Relaxed structures: Si

Biaxial strain was applied to pure Si in the (001) plane. Positive strain is tensile. The atoms and the rest of the lattice relaxed, so that the only stress is the imposed one.

Si (Ia-3), -1.5% biaxial strain in the (001) plane, relaxed in PBE (Quantum ESPRESSO):
{"group": "Ibca", "cell": {"a": 6.558, "b": 6.558, "c": 6.712}, "sites": [["Si", "16f", 0.1487, 0.1475, 0.3527]]}

Si (Ia-3), -1.5% biaxial strain in the (001) plane, relaxed in LDA (CP2K):
{"group": "Ibca", "cell": {"a": 6.461, "b": 6.461, "c": 6.618}, "sites": [["Si", "16f", 0.1482, 0.147, 0.1467]]}

Si (Ia-3), +1.5% biaxial strain in the (001) plane, relaxed in PBE (Quantum ESPRESSO):
{"group": "Ibca", "cell": {"a": 6.607, "b": 6.757, "c": 6.757}, "sites": [["Si", "16f", 0.1496, 0.1483, 0.1494]]}

Si (Ia-3), +1.5% biaxial strain in the (001) plane, relaxed in LDA (CP2K):
{"group": "Ibca", "cell": {"a": 6.512, "b": 6.657, "c": 6.657}, "sites": [["Si", "16f", 0.1492, 0.1479, 0.1489]]}

Si (Ia-3), +3% biaxial strain in the (001) plane, relaxed in PBE (Quantum ESPRESSO):
{"group": "Ibca", "cell": {"a": 6.568, "b": 6.857, "c": 6.857}, "sites": [["Si", "16f", 0.1504, 0.1483, 0.15]]}

Si (Ia-3), +3% biaxial strain in the (001) plane, relaxed in PBEsol (GPAW):
{"group": "Ibca", "cell": {"a": 6.503, "b": 6.806, "c": 6.806}, "sites": [["Si", "16f", 0.1498, 0.1471, 0.1493]]}

Si (Ia-3), +3% biaxial strain in the (001) plane, relaxed in r2SCAN (VASP):
{"group": "Ibca", "cell": {"a": 6.571, "b": 6.844, "c": 6.844}, "sites": [["Si", "16f", 0.151, 0.1496, 0.3492]]}

Si (Ia-3), +3% biaxial strain in the (001) plane, relaxed in LDA (CP2K):
{"group": "Ibca", "cell": {"a": 6.469, "b": 6.756, "c": 6.756}, "sites": [["Si", "16f", 0.15, 0.1478, 0.1496]]}

Si (Ia-3), +3% biaxial strain in the (001) plane, other dimensions held, relaxed in PBE (Quantum ESPRESSO):
{"group": "Ibca", "cell": {"a": 6.657, "b": 6.857, "c": 6.857}, "sites": [["Si", "16f", 0.1505, 0.1492, 0.1503]]}

Si (Ia-3), +3% biaxial strain in the (001) plane, other dimensions held, relaxed in LDA (CP2K):
{"group": "Ibca", "cell": {"a": 6.559, "b": 6.756, "c": 6.756}, "sites": [["Si", "16f", 0.1501, 0.1486, 0.1498]]}
